Relaxed structures: Li3ReO4

Hydrostatic pressure was applied to Li3ReO4. The atoms and the lattice relaxed at each pressure.

Li3ReO4 (I-42m), relaxed in HSE06 (our DFT code):
{"group": "I-42m", "cell": {"a": 5.017, "c": 6.925}, "sites": [["Li", "2a", 0, 0, 0], ["Li", "4d", 0, 0.5, 0.25], ["O", "8i", 0.2378, 0.2378, 0.4063], ["Re", "2b", 0, 0, 0.5]]}

Li3ReO4 (I-42m), relaxed in PBEsol (VASP):
{"group": "I-42m", "cell": {"a": 5.039, "c": 6.829}, "sites": [["Li", "2a", 0, 0, 0], ["Li", "4d", 0, 0.5, 0.25], ["O", "8i", 0.2404, 0.2404, 0.4059], ["Re", "2b", 0, 0, 0.5]]}

Li3ReO4 (I-42m), relaxed in r2SCAN (our DFT code):
{"group": "I-42m", "cell": {"a": 5.033, "c": 6.826}, "sites": [["Li", "2a", 0, 0, 0], ["Li", "4d", 0, 0.5, 0.25], ["O", "8i", 0.2389, 0.2389, 0.4063], ["Re", "2b", 0, 0, 0.5]]}

Li3ReO4 (I-42m), relaxed in LDA (GPAW):
{"group": "I-42m", "cell": {"a": 4.976, "c": 6.742}, "sites": [["Li", "2a", 0, 0, 0], ["Li", "4d", 0, 0.5, 0.25], ["O", "8i", 0.2385, 0.2385, 0.4075], ["Re", "2b", 0, 0, 0.5]]}

Li3ReO4 (I-42m), relaxed in SCAN (GPAW):
{"group": "I-42m", "cell": {"a": 5.045, "c": 6.82}, "sites": [["Li", "2a", 0, 0, 0], ["Li", "4d", 0, 0.5, 0.25], ["O", "8i", 0.237, 0.237, 0.407], ["Re", "2b", 0, 0, 0.5]]}

Li3ReO4 (I-42m), relaxed in SCAN+rVV10 (VASP):
{"group": "I-42m", "cell": {"a": 5.018, "c": 6.679}, "sites": [["Li", "2a", 0, 0, 0], ["Li", "4d", 0, 0.5, 0.25], ["O", "8i", 0.2406, 0.2406, 0.4026], ["Re", "2b", 0, 0, 0.5]]}

Li3ReO4 (I-42m), relaxed in HSEsol+SOC (our DFT code):
{"group": "I-42m", "cell": {"a": 4.995, "c": 6.758}, "sites": [["Li", "2a", 0, 0, 0], ["Li", "4d", 0, 0.5, 0.25], ["O", "8i", 0.2385, 0.2385, 0.4054], ["Re", "2b", 0, 0, 0.5]]}

Li3ReO4 (I-42m), at 5 GPa, relaxed in HSE06 (our DFT code):
{"group": "I-42m", "cell": {"a": 4.967, "c": 6.525}, "sites": [["Li", "2a", 0, 0, 0], ["Li", "4d", 0, 0.5, 0.25], ["O", "8i", 0.2401, 0.2401, 0.4019], ["Re", "2b", 0, 0, 0.5]]}

Li3ReO4 (I-42m), at 5 GPa, relaxed in PBEsol (VASP):
{"group": "I-42m", "cell": {"a": 4.996, "c": 6.389}, "sites": [["Li", "2a", 0, 0, 0], ["Li", "4d", 0, 0.5, 0.25], ["O", "8i", 0.2427, 0.2427, 0.4007], ["Re", "2b", 0, 0, 0.5]]}

Li3ReO4 (I-42m), at 5 GPa, relaxed in r2SCAN (our DFT code):
{"group": "I-42m", "cell": {"a": 4.984, "c": 6.433}, "sites": [["Li", "2a", 0, 0, 0], ["Li", "4d", 0, 0.5, 0.25], ["O", "8i", 0.2412, 0.2412, 0.4016], ["Re", "2b", 0, 0, 0.5]]}

Li3ReO4 (I-42m), at 5 GPa, relaxed in LDA (GPAW):
{"group": "I-42m", "cell": {"a": 4.941, "c": 6.339}, "sites": [["Li", "2a", 0, 0, 0], ["Li", "4d", 0, 0.5, 0.25], ["O", "8i", 0.2404, 0.2404, 0.4032], ["Re", "2b", 0, 0, 0.5]]}

Li3ReO4 (I-42m), at 5 GPa, relaxed in SCAN (GPAW):
{"group": "I-42m", "cell": {"a": 4.995, "c": 6.429}, "sites": [["Li", "2a", 0, 0, 0], ["Li", "4d", 0, 0.5, 0.25], ["O", "8i", 0.2393, 0.2393, 0.4021], ["Re", "2b", 0, 0, 0.5]]}

Li3ReO4 (I-42m), at 5 GPa, relaxed in SCAN+rVV10 (VASP):
{"group": "I-42m", "cell": {"a": 4.979, "c": 6.299}, "sites": [["Li", "2a", 0, 0, 0], ["Li", "4d", 0, 0.5, 0.25], ["O", "8i", 0.2425, 0.2425, 0.3978], ["Re", "2b", 0, 0, 0.5]]}

Li3ReO4 (I-42m), at 5 GPa, relaxed in HSEsol+SOC (our DFT code):
{"group": "I-42m", "cell": {"a": 4.947, "c": 6.38}, "sites": [["Li", "2a", 0, 0, 0], ["Li", "4d", 0, 0.5, 0.25], ["O", "8i", 0.2408, 0.2408, 0.4009], ["Re", "2b", 0, 0, 0.5]]}

Li3ReO4 (I-42m), at 10 GPa, relaxed in HSE06 (our DFT code):
{"group": "I-42m", "cell": {"a": 4.928, "c": 6.235}, "sites": [["Li", "2a", 0, 0, 0], ["Li", "4d", 0, 0.5, 0.25], ["O", "8i", 0.2419, 0.2419, 0.398], ["Re", "2b", 0, 0, 0.5]]}

Li3ReO4 (I-42m), at 10 GPa, relaxed in PBEsol (VASP):
{"group": "I-42m", "cell": {"a": 4.955, "c": 6.088}, "sites": [["Li", "2a", 0, 0, 0], ["Li", "4d", 0, 0.5, 0.25], ["O", "8i", 0.2445, 0.2445, 0.3956], ["Re", "2b", 0, 0, 0.5]]}

Li3ReO4 (I-42m), at 10 GPa, relaxed in r2SCAN (our DFT code):
{"group": "I-42m", "cell": {"a": 4.942, "c": 6.156}, "sites": [["Li", "2a", 0, 0, 0], ["Li", "4d", 0, 0.5, 0.25], ["O", "8i", 0.2429, 0.2429, 0.3972], ["Re", "2b", 0, 0, 0.5]]}

Li3ReO4 (I-42m), at 10 GPa, relaxed in LDA (GPAW):
{"group": "I-42m", "cell": {"a": 4.909, "c": 6.057}, "sites": [["Li", "2a", 0, 0, 0], ["Li", "4d", 0, 0.5, 0.25], ["O", "8i", 0.2419, 0.2419, 0.399], ["Re", "2b", 0, 0, 0.5]]}

Li3ReO4 (I-42m), at 10 GPa, relaxed in SCAN (GPAW):
{"group": "I-42m", "cell": {"a": 4.958, "c": 6.164}, "sites": [["Li", "2a", 0, 0, 0], ["Li", "4d", 0, 0.5, 0.25], ["O", "8i", 0.2408, 0.2408, 0.3984], ["Re", "2b", 0, 0, 0.5]]}

Li3ReO4 (I-42m), at 10 GPa, relaxed in SCAN+rVV10 (VASP):
{"group": "I-42m", "cell": {"a": 4.929, "c": 6.054}, "sites": [["Li", "2a", 0, 0, 0], ["Li", "4d", 0, 0.5, 0.25], ["O", "8i", 0.2445, 0.2445, 0.3928], ["Re", "2b", 0, 0, 0.5]]}

Li3ReO4 (I-42m), at 10 GPa, relaxed in HSEsol+SOC (our DFT code):
{"group": "I-42m", "cell": {"a": 4.907, "c": 6.109}, "sites": [["Li", "2a", 0, 0, 0], ["Li", "4d", 0, 0.5, 0.25], ["O", "8i", 0.2426, 0.2426, 0.3966], ["Re", "2b", 0, 0, 0.5]]}
